Relaxed structures: Sr2ZrRuO6

Hydrostatic pressure was applied to Sr2ZrRuO6. The atoms and the lattice relaxed at each pressure.

Sr2ZrRuO6 (P4/mmm), at 2 GPa, spin-polarized, relaxed in PBE (VASP):
{"group": "P4/mmm", "cell": {"a": 4.064, "c": 8.102}, "sites": [["O", "2e", 0, 0.5, 0.5], ["O", "2f", 0, 0.5, 0], ["O", "2g", 0, 0, 0.2429], ["Ru", "1a", 0, 0, 0], ["Sr", "2h", 0.5, 0.5, 0.2392], ["Zr", "1b", 0, 0, 0.5]]}

Sr2ZrRuO6 (P4/mmm), at 4 GPa, spin-polarized, relaxed in PBE (VASP):
{"group": "P4/mmm", "cell": {"a": 4.046, "c": 8.074}, "sites": [["O", "2e", 0, 0.5, 0.5], ["O", "2f", 0, 0.5, 0], ["O", "2g", 0, 0, 0.2431], ["Ru", "1a", 0, 0, 0], ["Sr", "2h", 0.5, 0.5, 0.2397], ["Zr", "1b", 0, 0, 0.5]]}
